Relaxed structures: Y3Sc2InN6

Biaxial strain was applied to Y3Sc2InN6 in the (010) plane. Positive strain is tensile. Indices refer to the conventional cell of the ordered crystal (Cm). The atoms and the rest of the lattice relaxed, so that the only stress is the imposed one.

Y3Sc2InN6 (Cm), -0.75% biaxial strain in the (010) plane, relaxed in PBEsol (VASP):
{"group": "Cm", "cell": {"a": 17.009, "b": 3.346, "c": 5.745, "beta": 109.47}, "sites": [["In", "2a", 0.4998, 0, 0.497], ["N", "2a", 0.0818, 0.5, 0.9385], ["N", "2a", 0.0852, 0, 0.4016], ["N", "2a", 0.2469, 0.5, 0.7417], ["N", "2a", 0.2476, 0, 0.2508], ["N", "2a", 0.4205, 0, 0.0785], ["N", "2a", 0.4212, 0.5, 0.5932], ["Sc", "2a", 0.0024, 0, 0.0087], ["Sc", "2a", 0.164, 0.5, 0.3295], ["Y", "2a", 0.1616, 0, 0.827], ["Y", "2a", 0.3341, 0.5, 0.1674], ["Y", "2a", 0.3349, 0, 0.6662]]}

Y3Sc2InN6 (Cm), -1.5% biaxial strain in the (010) plane, relaxed in PBEsol (VASP):
{"group": "Cm", "cell": {"a": 16.881, "b": 3.361, "c": 5.702, "beta": 109.47}, "sites": [["In", "2a", 0.5, 0, 0.502], ["N", "2a", 0.0788, 0, 0.4056], ["N", "2a", 0.0794, 0.5, 0.9204], ["N", "2a", 0.2522, 0.5, 0.7498], ["N", "2a", 0.2533, 0, 0.2592], ["N", "2a", 0.4146, 0.5, 0.5993], ["N", "2a", 0.4184, 0, 0.063], ["Sc", "2a", 0.3362, 0, 0.6703], ["Sc", "2a", 0.4978, 0.5, 0.9916], ["Y", "2a", 0.1651, 0.5, 0.3335], ["Y", "2a", 0.1659, 0, 0.8321], ["Y", "2a", 0.3385, 0.5, 0.1731]]}

Y3Sc2InN6 (Cm), -2.25% biaxial strain in the (010) plane, relaxed in PBEsol (VASP):
{"group": "Cm", "cell": {"a": 16.752, "b": 3.377, "c": 5.659, "beta": 109.47}, "sites": [["In", "2a", 0.4998, 0, 0.5011], ["N", "2a", 0.0788, 0, 0.4044], ["N", "2a", 0.0791, 0.5, 0.9193], ["N", "2a", 0.252, 0.5, 0.7504], ["N", "2a", 0.2535, 0, 0.2601], ["N", "2a", 0.4143, 0.5, 0.6002], ["N", "2a", 0.4185, 0, 0.0644], ["Sc", "2a", 0.3363, 0, 0.6702], ["Sc", "2a", 0.498, 0.5, 0.9918], ["Y", "2a", 0.1651, 0.5, 0.3333], ["Y", "2a", 0.1659, 0, 0.8317], ["Y", "2a", 0.3386, 0.5, 0.1731]]}

Y3Sc2InN6 (Cm), -2.25% biaxial strain in the (010) plane, other dimensions held, relaxed in PBEsol (VASP):
{"group": "Cm", "cell": {"a": 16.752, "b": 3.332, "c": 5.659, "beta": 109.47}, "sites": [["In", "2a", 0.4997, 0, 0.5018], ["N", "2a", 0.0786, 0, 0.4054], ["N", "2a", 0.0793, 0.5, 0.9204], ["N", "2a", 0.2524, 0.5, 0.7498], ["N", "2a", 0.2533, 0, 0.2593], ["N", "2a", 0.4146, 0.5, 0.5992], ["N", "2a", 0.4186, 0, 0.0633], ["Sc", "2a", 0.3361, 0, 0.6702], ["Sc", "2a", 0.4979, 0.5, 0.992], ["Y", "2a", 0.165, 0.5, 0.3336], ["Y", "2a", 0.1658, 0, 0.832], ["Y", "2a", 0.3386, 0.5, 0.1731]]}
